Relaxed structures: Li6UO6

The amount of Na in Li6UO6 was varied, by putting it in place of one Li atom in cells of 26 and 13 atoms. In each cell the atoms and the lattice relaxed.

Li6UO6 (R-3m), relaxed in BLYP+D3(BJ)-ATM (our DFT code):
{"group": "R-3m", "cell": {"a": 8.297, "c": 7.282}, "sites": [["Li", "18f", 0, 0.3562, 0], ["O", "18h", 0.081, 0.5405, 0.8134], ["U", "3a", 0, 0, 0]]}

Li6UO6 (R-3m), relaxed in MS1 (VASP):
{"group": "R-3m", "cell": {"a": 8.335, "c": 7.328}, "sites": [["Li", "18f", 0, 0.3542, 0], ["O", "18h", 0.0848, 0.5424, 0.8126], ["U", "3a", 0, 0, 0]]}

Li6UO6 (R-3m), relaxed in PBEsol0 (our DFT code):
{"group": "R-3m", "cell": {"a": 8.287, "c": 7.292}, "sites": [["Li", "18f", 0, 0.355, 0], ["O", "18h", 0.0867, 0.5434, 0.8123], ["U", "3a", 0, 0, 0]]}

Na substituting for Li in Li6UO6 (R-3m), 8.33% Na, relaxed in HSE06 (our DFT code):
26
Lattice="-4.2955 -2.4098 4.9728 0 -4.7477 -4.9376 4.2955 -2.4098 4.9728" pbc="T T T"
O -2.691 -6.307 -1.075
O 2.755 -6.334 -1.086
O 0.1 -1.787 -0.954
Li -2.746 -4.623 0.003
Li -1.561 -2.521 0.107
O 1.423 -3.914 1.333
O -0.001 -6.575 1.442
O -1.601 -3.898 1.438
Li -1.479 -7.376 2.492
Li 1.45 -7.363 2.522
Li -2.985 -4.784 2.504
U -0.05 -4.784 2.504
Na 3.048 -4.784 2.504
Li -1.479 -2.192 2.516
Li 1.45 -2.204 2.486
O -1.601 -5.669 3.57
O -0.001 -2.992 3.566
O 1.423 -5.654 3.675
Li -1.561 -7.046 4.901
Li -2.746 -4.944 5.005
U -4.246 -2.41 4.973
Li -1.237 -2.41 4.973
Li 1.283 -2.41 4.973
O 0.1 -7.78 5.962
O -2.691 -3.261 6.083
O 2.755 -3.233 6.094

Na substituting for Li in Li6UO6 (R-3m), 8.33% Na, relaxed in PBEsol (our DFT code):
26
Lattice="-4.3027 -2.4169 4.9914 0 -4.7387 -4.9449 4.3027 -2.4169 4.9914" pbc="T T T"
O -2.691 -6.304 -1.069
O 2.755 -6.333 -1.082
O 0.097 -1.812 -0.95
Li -2.75 -4.624 0.013
Li -1.546 -2.523 0.104
O 1.43 -3.908 1.34
O -1.611 -3.894 1.448
O -0.001 -6.591 1.455
Li -1.477 -7.375 2.515
Li 1.445 -7.363 2.546
Li -2.993 -4.786 2.519
U -0.051 -4.786 2.519
Na 3.045 -4.786 2.519
Li -1.477 -2.198 2.523
Li 1.445 -2.21 2.492
O -1.611 -5.679 3.589
O -0.001 -2.982 3.583
O 1.43 -5.665 3.698
Li -1.546 -7.049 4.934
Li -2.75 -4.949 5.025
U -4.256 -2.417 4.991
Li -1.246 -2.417 4.991
Li 1.289 -2.417 4.991
O 0.097 -7.76 5.988
O -2.691 -3.268 6.107
O 2.755 -3.24 6.12

Na substituting for Li in Li6UO6 (R-3m), 8.33% Na, relaxed in r2SCAN (our DFT code):
26
Lattice="-4.311 -2.4223 4.9871 0 -4.7449 -4.9385 4.311 -2.4223 4.9871" pbc="T T T"
O -2.69 -6.31 -1.065
O 2.756 -6.341 -1.08
O 0.097 -1.816 -0.949
Li -2.755 -4.626 0.015
Li -1.558 -2.53 0.105
O 1.439 -3.916 1.338
O -1.617 -3.899 1.448
O 0 -6.607 1.457
Li -1.482 -7.393 2.514
Li 1.455 -7.379 2.545
Li -3.005 -4.795 2.518
U -0.051 -4.795 2.518
Na 3.051 -4.795 2.518
Li -1.482 -2.197 2.522
Li 1.455 -2.211 2.491
O -1.617 -5.691 3.587
O 0 -2.983 3.579
O 1.439 -5.673 3.697
Li -1.558 -7.059 4.931
Li -2.755 -4.964 5.02
U -4.263 -2.422 4.987
Li -1.242 -2.422 4.987
Li 1.287 -2.422 4.987
O 0.097 -7.774 5.985
O -2.69 -3.279 6.101
O 2.756 -3.249 6.115

Na substituting for Li in Li6UO6 (R-3m), 8.33% Na, relaxed in BLYP+D3(BJ)-ATM (our DFT code):
26
Lattice="-4.3053 -2.4196 4.9561 0 -4.6231 -4.8513 4.3053 -2.4196 4.9561" pbc="T T T"
O -2.668 -6.193 -1.018
O 2.741 -6.235 -1.04
O 0.097 -1.848 -0.918
Li -2.747 -4.528 0.053
Li -1.56 -2.499 0.122
O 1.442 -3.869 1.325
O 0.005 -6.571 1.495
O -1.632 -3.835 1.454
Li -3.015 -4.731 2.53
U -0.056 -4.731 2.53
Na 3.031 -4.731 2.53
Li 1.446 -2.17 2.482
Li -1.461 -2.149 2.511
Li -1.461 -7.313 2.55
Li 1.446 -7.293 2.579
O -1.632 -5.628 3.607
O 0.005 -2.892 3.566
O 1.442 -5.593 3.736
Li -1.56 -6.963 4.939
Li -2.747 -4.935 5.008
U -4.254 -2.42 4.956
Li -1.235 -2.42 4.956
Li 1.281 -2.42 4.956
O 0.097 -7.615 5.979
O -2.668 -3.27 6.079
O 2.741 -3.228 6.101

Na substituting for Li in Li6UO6 (R-3m), 8.33% Na, relaxed in r2SCAN+D4 (our DFT code):
26
Lattice="-4.3039 -2.4191 4.9761 0 -4.723 -4.92 4.3039 -2.4191 4.9761" pbc="T T T"
O -2.684 -6.287 -1.057
O 2.751 -6.319 -1.073
O 0.096 -1.817 -0.944
Li -2.749 -4.608 0.02
Li -1.556 -2.523 0.107
O 1.436 -3.905 1.335
O -1.617 -3.886 1.448
O 0.001 -6.593 1.46
Li -1.476 -7.372 2.516
Li 1.452 -7.357 2.546
Li -3.002 -4.781 2.516
U -0.052 -4.781 2.516
Na 3.043 -4.781 2.516
Li -1.476 -2.189 2.517
Li 1.452 -2.204 2.486
O -1.617 -5.676 3.584
O 0.001 -2.969 3.572
O 1.436 -5.656 3.697
Li -1.556 -7.039 4.926
Li -2.749 -4.953 5.012
U -4.255 -2.419 4.976
Li -1.239 -2.419 4.976
Li 1.285 -2.419 4.976
O 0.096 -7.744 5.976
O -2.684 -3.274 6.089
O 2.751 -3.242 6.105

Na substituting for Li in Li6UO6 (R-3m), 8.33% Na, relaxed in PBEsol0 (our DFT code):
26
Lattice="-4.27 -2.3965 4.9439 0 -4.7047 -4.9008 4.27 -2.3965 4.9439" pbc="T T T"
O -2.673 -6.257 -1.062
O 2.738 -6.286 -1.074
O 0.098 -1.783 -0.943
Li -2.726 -4.587 0.008
Li -1.549 -2.503 0.105
O 1.416 -3.883 1.329
O -0.002 -6.532 1.44
O -1.594 -3.868 1.433
Li -1.468 -7.323 2.487
Li 1.44 -7.309 2.516
Li -2.971 -4.749 2.494
U -0.051 -4.749 2.494
Na 3.027 -4.749 2.494
Li -1.468 -2.175 2.5
Li 1.44 -2.189 2.471
O -0.002 -2.966 3.547
O -1.594 -5.63 3.554
O 1.416 -5.614 3.658
Li -1.549 -6.994 4.882
U -4.222 -2.396 4.944
Li -1.231 -2.396 4.944
Li 1.276 -2.396 4.944
Li -2.726 -4.911 4.979
O 0.098 -7.715 5.93
O -2.673 -3.24 6.049
O 2.738 -3.211 6.061

Na substituting for Li in Li6UO6 (R-3m), 16.7% Na, relaxed in HSE06 (our DFT code) (doubtful: two programs disagree under PBEsol):
13
Lattice="4.3251 2.3244 2.3476 -4.4037 2.258 2.5474 -0.0945 -4.6925 2.554" pbc="T T T"
Li -1.365 -1.977 2.55
Li 2.488 0.029 2.477
Na -1.272 1.531 2.488
O 0.166 -2.876 3.502
O 2.652 1.757 3.559
O -3.07 1.319 3.743
O 2.753 -1.349 3.805
O -2.902 -1.772 3.854
O -0.237 2.839 3.923
U 4.229 -2.329 4.879
Li 1.109 1.912 4.917
Li 1.193 -1.966 4.985
Li -2.731 -0.053 5.02

Na substituting for Li in Li6UO6 (R-3m), 16.7% Na, relaxed in PBEsol (our DFT code) (doubtful: two programs disagree under PBEsol):
13
Lattice="4.2979 2.3416 2.3633 -4.3657 2.2717 2.5484 -0.0917 -4.6984 2.5386" pbc="T T T"
Li -1.297 -1.959 2.531
Li 2.418 0.073 2.46
Na -1.247 1.494 2.498
O 0.211 -2.88 3.514
O 2.617 1.796 3.571
O -3.055 1.281 3.748
O -2.85 -1.795 3.837
O 2.748 -1.292 3.798
O -0.268 2.866 3.911
U 4.202 -2.318 4.88
Li 1.059 1.922 4.937
Li 1.175 -1.886 4.991
Li -2.641 -0.075 5.032

Na substituting for Li in Li6UO6 (R-3m), 16.7% Na, relaxed in r2SCAN (our DFT code) (doubtful: two programs disagree under PBEsol):
13
Lattice="4.3186 2.3328 2.3529 -4.3932 2.2633 2.5488 -0.0948 -4.7019 2.5532" pbc="T T T"
Li -1.33 -1.966 2.55
Li 2.454 0.048 2.468
Na -1.264 1.504 2.489
O 0.192 -2.872 3.517
O 2.631 1.779 3.571
O -3.064 1.288 3.748
O -2.873 -1.796 3.847
O 2.751 -1.317 3.804
O -0.261 2.838 3.915
U 4.221 -2.33 4.884
Li 1.086 1.906 4.922
Li 1.174 -1.921 4.993
Li -2.686 -0.07 5.031

Na substituting for Li in Li6UO6 (R-3m), 16.7% Na, relaxed in BLYP+D3(BJ)-ATM (our DFT code):
13
Lattice="4.2588 2.3225 2.3273 -4.3238 2.2342 2.524 -0.105 -4.649 2.5147" pbc="T T T"
Li 2.369 0.089 2.434
Li -1.289 -1.918 2.527
Na -1.208 1.394 2.502
O 0.209 -2.8 3.49
O 2.554 1.775 3.538
O 2.698 -1.247 3.73
O -3.021 1.247 3.739
O -2.796 -1.792 3.773
O -0.278 2.799 3.845
U 4.152 -2.281 4.815
Li 1.049 1.863 4.844
Li 1.117 -1.831 4.924
Li -2.598 -0.085 4.98

Na substituting for Li in Li6UO6 (R-3m), 16.7% Na, relaxed in r2SCAN+D4 (our DFT code):
13
Lattice="4.3022 2.3272 2.3457 -4.3764 2.2574 2.5412 -0.0948 -4.6881 2.5436" pbc="T T T"
Li -1.316 -1.954 2.541
Li 2.43 0.056 2.459
Na -1.257 1.488 2.484
O 0.2 -2.862 3.51
O 2.613 1.779 3.561
O -3.056 1.277 3.741
O -2.855 -1.798 3.829
O 2.743 -1.303 3.787
O -0.269 2.832 3.898
U 4.204 -2.322 4.868
Li 1.074 1.894 4.904
Li 1.167 -1.898 4.978
Li -2.662 -0.076 5.016

Na substituting for Li in Li6UO6 (R-3m), 16.7% Na, relaxed in PBEsol0 (our DFT code):
13
Lattice="4.2789 2.3129 2.3339 -4.3532 2.2453 2.5275 -0.0931 -4.6572 2.5267" pbc="T T T"
Li 2.424 0.053 2.45
Li -1.321 -1.947 2.523
Na -1.25 1.493 2.475
O 0.191 -2.86 3.481
O 2.61 1.767 3.537
O -3.045 1.283 3.714
O -2.852 -1.778 3.812
O 2.735 -1.308 3.767
O -0.26 2.832 3.883
U 4.183 -2.306 4.839
Li 1.172 -1.898 4.948
Li 1.076 1.895 4.881
Li -2.658 -0.069 4.983
